Relaxed structures: GaS

A uniaxial stress strained a sheet of GaS in its plane, at right angles to a shortest lattice vector. Positive strain is tensile. The atoms and the rest of the lattice relaxed, so that the only stress is the imposed one.

A sheet of GaS, -1.5% uniaxial strain in its plane, at right angles to a shortest lattice vector, relaxed in PBEsol (VASP) (doubtful):
4
Lattice="0 3.5752 0 -3.0373 -1.7876 0 0 0 17.6568" pbc="T T F"
S -2.019 0 6.512
Ga -1.019 1.788 7.612
Ga -1.019 1.788 10.045
S -2.019 0 11.145

A sheet of GaS, -0.75% uniaxial strain in its plane, at right angles to a shortest lattice vector, relaxed in PBEsol (VASP) (doubtful):
4
Lattice="0 3.5681 0 -3.0605 -1.784 0 0 0 17.6568" pbc="T T F"
S -2.037 0 6.517
Ga -1.023 1.784 7.611
Ga -1.023 1.784 10.045
S -2.037 0 11.14

A sheet of GaS, +0.75% uniaxial strain in its plane, at right angles to a shortest lattice vector, relaxed in PBEsol (VASP) (doubtful):
4
Lattice="0 3.554 0 -3.1067 -1.777 0 0 0 17.6568" pbc="T T F"
S -2.074 0 6.526
Ga -1.033 1.777 7.611
Ga -1.033 1.777 10.046
S -2.074 0 11.131

A sheet of GaS, +1.5% uniaxial strain in its plane, at right angles to a shortest lattice vector, relaxed in PBEsol (VASP) (doubtful):
4
Lattice="0 3.548 0 -3.1298 -1.774 0 0 0 17.6568" pbc="T T F"
S -2.092 0 6.53
Ga -1.038 1.774 7.611
Ga -1.038 1.774 10.046
S -2.092 0 11.126

A sheet of GaS, +1.5% uniaxial strain in its plane, at right angles to a shortest lattice vector, other dimensions held, relaxed in PBEsol (VASP) (doubtful):
4
Lattice="0 3.5606 0 -3.1298 -1.7803 0 0 0 17.6568" pbc="T T F"
S -2.091 0 6.533
Ga -1.039 1.78 7.611
Ga -1.039 1.78 10.046
S -2.091 0 11.124
